Relaxed structures: Pt2Pd2GeSi3

Hydrostatic pressure was applied to Pt2Pd2GeSi3. The atoms and the lattice relaxed at each pressure.

Pt2Pd2GeSi3 (Pm), at 5 GPa, relaxed in r2SCAN (VASP):
{"group": "Pm", "cell": {"a": 5.577, "b": 3.545, "c": 6.025, "beta": 90.04}, "sites": [["Ge", "1b", 0.3197, 0.5, 0.0825], ["Pd", "1a", 0.9955, 0, 0.1916], ["Pd", "1b", 0.9955, 0.5, 0.8019], ["Pt", "1a", 0.5086, 0, 0.3141], ["Pt", "1b", 0.5017, 0.5, 0.6925], ["Si", "1a", 0.1829, 0, 0.577], ["Si", "1a", 0.6771, 0, 0.9193], ["Si", "1b", 0.8191, 0.5, 0.4211]]}

Pt2Pd2GeSi3 (Pm), at 5 GPa, relaxed in PBEsol (GPAW):
{"group": "Pm", "cell": {"a": 5.548, "b": 3.538, "c": 5.991, "beta": 90.0}, "sites": [["Ge", "1b", 0.6801, 0.5, 0.9166], ["Pd", "1a", 0.0015, 0, 0.8102], ["Pd", "1b", 0.0076, 0.5, 0.195], ["Pt", "1a", 0.4895, 0, 0.6846], ["Pt", "1b", 0.5013, 0.5, 0.3098], ["Si", "1a", 0.322, 0, 0.0823], ["Si", "1a", 0.8194, 0, 0.4209], ["Si", "1b", 0.1786, 0.5, 0.5806]]}

Pt2Pd2GeSi3 (Pm), at 10 GPa, relaxed in r2SCAN (VASP):
{"group": "Pm", "cell": {"a": 5.529, "b": 3.514, "c": 5.983, "beta": 90.01}, "sites": [["Ge", "1b", 0.321, 0.5, 0.082], ["Pd", "1a", 0.9976, 0, 0.1904], ["Pd", "1b", 0.9935, 0.5, 0.8038], ["Pt", "1a", 0.51, 0, 0.3147], ["Pt", "1b", 0.4997, 0.5, 0.6913], ["Si", "1a", 0.1803, 0, 0.5767], ["Si", "1a", 0.6762, 0, 0.9196], ["Si", "1b", 0.8217, 0.5, 0.4215]]}

Pt2Pd2GeSi3 (Pm), at 10 GPa, relaxed in PBEsol (GPAW):
{"group": "Pm", "cell": {"a": 5.499, "b": 3.51, "c": 5.949, "beta": 90.02}, "sites": [["Ge", "1b", 0.3212, 0.5, 0.9169], ["Pd", "1a", 0.0004, 0, 0.8112], ["Pd", "1b", 0.9907, 0.5, 0.1935], ["Pt", "1a", 0.5118, 0, 0.6841], ["Pt", "1b", 0.4969, 0.5, 0.3108], ["Si", "1a", 0.1783, 0, 0.4211], ["Si", "1a", 0.677, 0, 0.0821], ["Si", "1b", 0.8237, 0.5, 0.5803]]}

Pt2Pd2GeSi3 (Pm), at 15 GPa, relaxed in r2SCAN (VASP):
{"group": "Pm", "cell": {"a": 5.487, "b": 3.485, "c": 5.947, "beta": 90.02}, "sites": [["Ge", "1b", 0.3222, 0.5, 0.9185], ["Pd", "1a", 0.9992, 0, 0.8106], ["Pd", "1b", 0.9918, 0.5, 0.1946], ["Pt", "1a", 0.5112, 0, 0.6848], ["Pt", "1b", 0.498, 0.5, 0.3097], ["Si", "1a", 0.1782, 0, 0.4236], ["Si", "1a", 0.6754, 0, 0.0801], ["Si", "1b", 0.8239, 0.5, 0.5781]]}

Pt2Pd2GeSi3 (Pm), at 15 GPa, relaxed in PBEsol (GPAW):
{"group": "Pm", "cell": {"a": 5.459, "b": 3.483, "c": 5.911, "beta": 90.05}, "sites": [["Ge", "1b", 0.3223, 0.5, 0.9173], ["Pd", "1a", 0.0017, 0, 0.8121], ["Pd", "1b", 0.9894, 0.5, 0.1922], ["Pt", "1a", 0.5128, 0, 0.6835], ["Pt", "1b", 0.4955, 0.5, 0.3116], ["Si", "1a", 0.1763, 0, 0.4213], ["Si", "1a", 0.6762, 0, 0.0818], ["Si", "1b", 0.8258, 0.5, 0.58]]}

Pt2Pd2GeSi3 (Pm), at 20 GPa, relaxed in r2SCAN (VASP):
{"group": "Pm", "cell": {"a": 5.449, "b": 3.46, "c": 5.915, "beta": 90.04}, "sites": [["Ge", "1b", 0.3233, 0.5, 0.919], ["Pd", "1a", 0.0006, 0, 0.8115], ["Pd", "1b", 0.9904, 0.5, 0.1933], ["Pt", "1a", 0.5122, 0, 0.6843], ["Pt", "1b", 0.4966, 0.5, 0.3105], ["Si", "1a", 0.1763, 0, 0.4239], ["Si", "1a", 0.6747, 0, 0.0798], ["Si", "1b", 0.8258, 0.5, 0.5777]]}

Pt2Pd2GeSi3 (Pm), at 20 GPa, relaxed in PBEsol (GPAW):
{"group": "Pm", "cell": {"a": 5.423, "b": 3.459, "c": 5.879, "beta": 90.07}, "sites": [["Ge", "1b", 0.3232, 0.5, 0.9176], ["Pd", "1a", 0.0029, 0, 0.813], ["Pd", "1b", 0.9882, 0.5, 0.1911], ["Pt", "1a", 0.5138, 0, 0.6831], ["Pt", "1b", 0.4943, 0.5, 0.3124], ["Si", "1a", 0.1746, 0, 0.4216], ["Si", "1a", 0.6754, 0, 0.0815], ["Si", "1b", 0.8275, 0.5, 0.5797]]}
